Relaxed structures: PtNi5Ge2Si4

Biaxial strain was applied to PtNi5Ge2Si4 in the (010) plane. Positive strain is tensile. Indices refer to the conventional cell of the ordered crystal (Pm). The atoms and the rest of the lattice relaxed, so that the only stress is the imposed one.

PtNi5Ge2Si4 (Pm), -1.5% biaxial strain in the (010) plane, relaxed in PBEsol (VASP):
{"group": "Pm", "cell": {"a": 5.615, "b": 3.38, "c": 7.76, "beta": 94.05}, "sites": [["Ge", "1a", 0.5593, 0, 0.7162], ["Ge", "1a", 0.8828, 0, 0.0427], ["Ni", "1a", 0.2252, 0, 0.8838], ["Ni", "1a", 0.549, 0, 0.2161], ["Ni", "1a", 0.908, 0, 0.5651], ["Ni", "1b", 0.2698, 0.5, 0.6131], ["Ni", "1b", 0.5943, 0.5, 0.9402], ["Pt", "1b", 0.946, 0.5, 0.2934], ["Si", "1a", 0.242, 0, 0.3957], ["Si", "1b", 0.2815, 0.5, 0.1079], ["Si", "1b", 0.5972, 0.5, 0.4463], ["Si", "1b", 0.9449, 0.5, 0.7794]]}

PtNi5Ge2Si4 (Pm), +1.5% biaxial strain in the (010) plane, relaxed in PBEsol (VASP):
{"group": "Pm", "cell": {"a": 5.786, "b": 3.24, "c": 7.996, "beta": 94.05}, "sites": [["Ge", "1a", 0.5568, 0, 0.7172], ["Ge", "1a", 0.8824, 0, 0.0429], ["Ni", "1a", 0.2212, 0, 0.8829], ["Ni", "1a", 0.5509, 0, 0.2194], ["Ni", "1a", 0.9013, 0, 0.5653], ["Ni", "1b", 0.2678, 0.5, 0.609], ["Ni", "1b", 0.5933, 0.5, 0.942], ["Pt", "1b", 0.9504, 0.5, 0.2936], ["Si", "1a", 0.2453, 0, 0.3942], ["Si", "1b", 0.2828, 0.5, 0.108], ["Si", "1b", 0.6036, 0.5, 0.447], ["Si", "1b", 0.9442, 0.5, 0.7782]]}

PtNi5Ge2Si4 (Pm), +3% biaxial strain in the (010) plane, relaxed in PBEsol (VASP):
{"group": "Pm", "cell": {"a": 5.871, "b": 3.161, "c": 8.114, "beta": 94.05}, "sites": [["Ge", "1a", 0.556, 0, 0.7184], ["Ge", "1a", 0.8829, 0, 0.0425], ["Ni", "1a", 0.2209, 0, 0.884], ["Ni", "1a", 0.5509, 0, 0.2212], ["Ni", "1a", 0.8966, 0, 0.5641], ["Ni", "1b", 0.2673, 0.5, 0.6081], ["Ni", "1b", 0.5936, 0.5, 0.9435], ["Pt", "1b", 0.9513, 0.5, 0.2926], ["Si", "1a", 0.2461, 0, 0.3935], ["Si", "1b", 0.2838, 0.5, 0.1082], ["Si", "1b", 0.6055, 0.5, 0.447], ["Si", "1b", 0.9452, 0.5, 0.7769]]}

PtNi5Ge2Si4 (Pm), +3% biaxial strain in the (010) plane, other dimensions held, relaxed in PBEsol (VASP):
{"group": "Pm", "cell": {"a": 5.871, "b": 3.313, "c": 8.114, "beta": 94.05}, "sites": [["Ge", "1a", 0.5542, 0, 0.7176], ["Ge", "1a", 0.8806, 0, 0.045], ["Ni", "1a", 0.2169, 0, 0.8826], ["Ni", "1a", 0.5502, 0, 0.2213], ["Ni", "1a", 0.9004, 0, 0.567], ["Ni", "1b", 0.2685, 0.5, 0.6055], ["Ni", "1b", 0.5936, 0.5, 0.941], ["Pt", "1b", 0.9555, 0.5, 0.2952], ["Si", "1a", 0.2446, 0, 0.394], ["Si", "1b", 0.2844, 0.5, 0.1071], ["Si", "1b", 0.6065, 0.5, 0.4462], ["Si", "1b", 0.9446, 0.5, 0.7774]]}
